Relaxed structures: CoPtNi6Si8

Hydrostatic pressure was applied to CoPtNi6Si8. The atoms and the lattice relaxed at each pressure.

CoPtNi6Si8 (Pm), at 2.5 GPa, relaxed in PBEsol:
{"group": "Pm", "cell": {"a": 5.111, "b": 3.352, "c": 11.207, "beta": 90.26}, "sites": [["Co", "1b", 0.4903, 0.5, 0.3446], ["Ni", "1a", 0.004, 0, 0.1023], ["Ni", "1a", 0.0099, 0, 0.5898], ["Ni", "1a", 0.509, 0, 0.1596], ["Ni", "1a", 0.513, 0, 0.6506], ["Ni", "1b", 0.4943, 0.5, 0.8414], ["Ni", "1b", 0.9898, 0.5, 0.407], ["Pt", "1b", 0.994, 0.5, 0.9064], ["Si", "1a", 0.1876, 0, 0.298], ["Si", "1a", 0.1892, 0, 0.7808], ["Si", "1a", 0.6609, 0, 0.9655], ["Si", "1a", 0.675, 0, 0.4518], ["Si", "1b", 0.3229, 0.5, 0.0545], ["Si", "1b", 0.3275, 0.5, 0.5364], ["Si", "1b", 0.8143, 0.5, 0.6971], ["Si", "1b", 0.8184, 0.5, 0.2143]]}

CoPtNi6Si8 (Pm), at 5 GPa, relaxed in PBEsol:
{"group": "Pm", "cell": {"a": 5.092, "b": 3.341, "c": 11.149, "beta": 90.27}, "sites": [["Co", "1b", 0.4898, 0.5, 0.3443], ["Ni", "1a", 0.0043, 0, 0.1021], ["Ni", "1a", 0.0105, 0, 0.5894], ["Ni", "1a", 0.5095, 0, 0.16], ["Ni", "1a", 0.5137, 0, 0.6508], ["Ni", "1b", 0.4938, 0.5, 0.8411], ["Ni", "1b", 0.9894, 0.5, 0.4073], ["Pt", "1b", 0.9935, 0.5, 0.9066], ["Si", "1a", 0.1868, 0, 0.2982], ["Si", "1a", 0.1889, 0, 0.7807], ["Si", "1a", 0.6598, 0, 0.9653], ["Si", "1a", 0.6746, 0, 0.4516], ["Si", "1b", 0.3234, 0.5, 0.0549], ["Si", "1b", 0.328, 0.5, 0.5367], ["Si", "1b", 0.8151, 0.5, 0.6968], ["Si", "1b", 0.8189, 0.5, 0.2142]]}

CoPtNi6Si8 (Pm), at 10 GPa, relaxed in PBEsol:
{"group": "Pm", "cell": {"a": 5.054, "b": 3.324, "c": 11.037, "beta": 90.28}, "sites": [["Co", "1b", 0.4887, 0.5, 0.3438], ["Ni", "1a", 0.005, 0, 0.1017], ["Ni", "1a", 0.0118, 0, 0.5887], ["Ni", "1a", 0.5104, 0, 0.1606], ["Ni", "1a", 0.5151, 0, 0.6513], ["Ni", "1b", 0.493, 0.5, 0.8405], ["Ni", "1b", 0.9884, 0.5, 0.408], ["Pt", "1b", 0.9925, 0.5, 0.907], ["Si", "1a", 0.1853, 0, 0.2988], ["Si", "1a", 0.1882, 0, 0.7807], ["Si", "1a", 0.6577, 0, 0.9649], ["Si", "1a", 0.6736, 0, 0.4511], ["Si", "1b", 0.3244, 0.5, 0.0557], ["Si", "1b", 0.3291, 0.5, 0.5373], ["Si", "1b", 0.8166, 0.5, 0.696], ["Si", "1b", 0.82, 0.5, 0.2139]]}
